Computed properties of Mg3CdHg4O8 (Pm)

Mg3CdHg4O8 was modelled from Mg3CdZn4O8 (Pm; itself made from ZnO by substitution) by replacing Zn by Hg.

Method
VASP relaxed the cell in PBEsol, with PBE PAW potentials (O, Mg, Cd, Hg), a 520 eV cutoff, Gaussian smearing of 0.1 eV. That geometry also served for the hybrid HSE06@PBE (GPAW). A copy was also relaxed with the machine-learned potential MACE-MPA-0.

Computing times, on virtual CPUs of a shared server
Method | k-points | One run
PBEsol (VASP) | 6×10×3 | not given
HSE06@PBE (GPAW) | 3×5×2 | 9.5 min on 8 CPUs
MACE-MPA-0 | n/a | under 1 s on 1 CPU
One run is the wall time to compute the 16-atom cell from scratch, at fixed geometry with those k-points, plus any analysis of its bands, orbitals and charges, which differs between methods.

Spin-orbit coupling is left out of the properties listed below, though the crystal holds Hg.

Structure
The crystal is monoclinic (Pm). Its primitive cell in fractional coordinates:
a, b, c = 5.98, 3.405, 11.969 Å; α, β, γ = 90°, 102.91°, 90°
O 0.8448 0.5 0.916
O 0.5584 0 0.7109
O 0.2627 0.5 0.4556
O 0.0486 0 0.1912
O 0.2945 0 0.9007
O 0.0386 0.5 0.6763
O 0.815 0 0.4414
O 0.5298 0.5 0.1693
Mg 0.755 0.5 0.7498
Mg 0.2265 0 0.734
Mg 0.9706 0.5 0.5047
Hg 0.0745 0 0.0185
Hg 0.5175 0 0.5242
Hg 0.287 0.5 0.2796
Hg 0.5392 0.5 0.9778
Cd 0.7373 0 0.25

Mg has 4 O at 1.94 to 2.08 Å; Cd has 4 O at 2.13 to 2.23 Å; Hg has 4 O at 2.11 to 2.35 Å.

Properties
Property | Method and value
Band gap (eV) | PBEsol gives 0.20, HSE06@PBE gives 0.66
Formation energy (eV/atom) | PBEsol gives −1.210, MACE-MPA-0 gives −1.287
Volume per atom (Å³) | PBEsol gives 14.85, MACE-MPA-0 gives 15.65
Bulk modulus (GPa) | MACE-MPA-0 gives 65

The PBEsol gap is so narrow that the bands may be crossed or inverted.

Stability
At 0 K, MACE-MPA-0 finds no imaginary vibration in a supercell of 32 atoms.